Relaxed structures: NiCuAl5

In NiCuAl5, one Al atom in 20 (site 3 of 5) was replaced by Zn or In. All runs used one cell of 28 atoms, in which the atoms and the lattice relaxed.

Zn substituting for Al (site 3 of 5) in NiCuAl5 (R3m), 1 in 20, relaxed in PBEsol:
{"group": "R3m", "cell": {"a": 5.557, "c": 44.368}, "sites": [["Al", "3a", 0, 0, 0.0728], ["Al", "3a", 0, 0, 0.2169], ["Al", "3a", 0, 0, 0.6341], ["Al", "3a", 0, 0, 0.7922], ["Al", "9b", 0, 0.5, 0.3538], ["Al", "9b", 0.0001, 0.5, 0.2169], ["Al", "9b", 0.0002, 0.5001, 0.7922], ["Al", "9b", 0.0003, 0.5002, 0.0726], ["Al", "9b", 0.0004, 0.5002, 0.6344], ["Cu", "3a", 0, 0, 0.5042], ["Cu", "9b", 0.0001, 0.5, 0.5042], ["Ni", "3a", 0, 0, 0.9258], ["Ni", "9b", 0.0007, 0.5004, 0.9259], ["Zn", "3a", 0, 0, 0.354]]}

In substituting for Al (site 3 of 5) in NiCuAl5 (R3m), 1 in 20, relaxed in PBEsol:
{"group": "R3m", "cell": {"a": 5.602, "c": 44.8}, "sites": [["Al", "3a", 0, 0, 0.0731], ["Al", "3a", 0, 0, 0.217], ["Al", "3a", 0, 0, 0.6338], ["Al", "3a", 0, 0, 0.7938], ["Al", "9b", 0.0001, 0.5001, 0.3535], ["Al", "9b", 0.0007, 0.5003, 0.2164], ["Al", "9b", 0.0009, 0.5005, 0.793], ["Al", "9b", 0.0049, 0.5024, 0.6323], ["Al", "9b", 0.1692, 0.3384, 0.4082], ["Cu", "3a", 0, 0, 0.5043], ["Cu", "9b", 0.1679, 0.3358, 0.8379], ["In", "3a", 0, 0, 0.3541], ["Ni", "3a", 0, 0, 0.9244], ["Ni", "9b", 0.1679, 0.3359, 0.2585]]}
